Relaxed structures: Ta

One point defect at a time was put into pure Ta: Ta vacancy; O interstitial. The perfect cell has 32 atoms. Its lattice was held, and the atoms relaxed.

A neutral Ta vacancy in Ta (Im-3m), 32-atom cell, relaxed in PBE (Quantum ESPRESSO):
{"group": "Fm-3m", "cell": {"a": 13.273}, "sites": [["Ta", "4b", 0, 0, 0.5], ["Ta", "8c", 0.25, 0.25, 0.25], ["Ta", "24d", 0, 0.25, 0.25], ["Ta", "24e", 0, 0, 0.2574], ["Ta", "32f", 0.1184, 0.1184, 0.1184], ["Ta", "32f", 0.1274, 0.1274, 0.3726]]}

A neutral O interstitial in Ta (Im-3m), 32-atom cell, relaxed in PBE (Quantum ESPRESSO):
{"group": "I4/mmm", "cell": {"a": 9.385, "c": 13.273}, "sites": [["O", "2a", 0, 0, 0], ["Ta", "4e", 0, 0, 0.1526], ["Ta", "4e", 0, 0, 0.3799], ["Ta", "8g", 0, 0.5, 0.1239], ["Ta", "8i", 0, 0.2438, 0], ["Ta", "8j", 0, 0.2549, 0.5], ["Ta", "16m", 0.2487, 0.2487, 0.1249], ["Ta", "16n", 0, 0.2548, 0.2549]]}
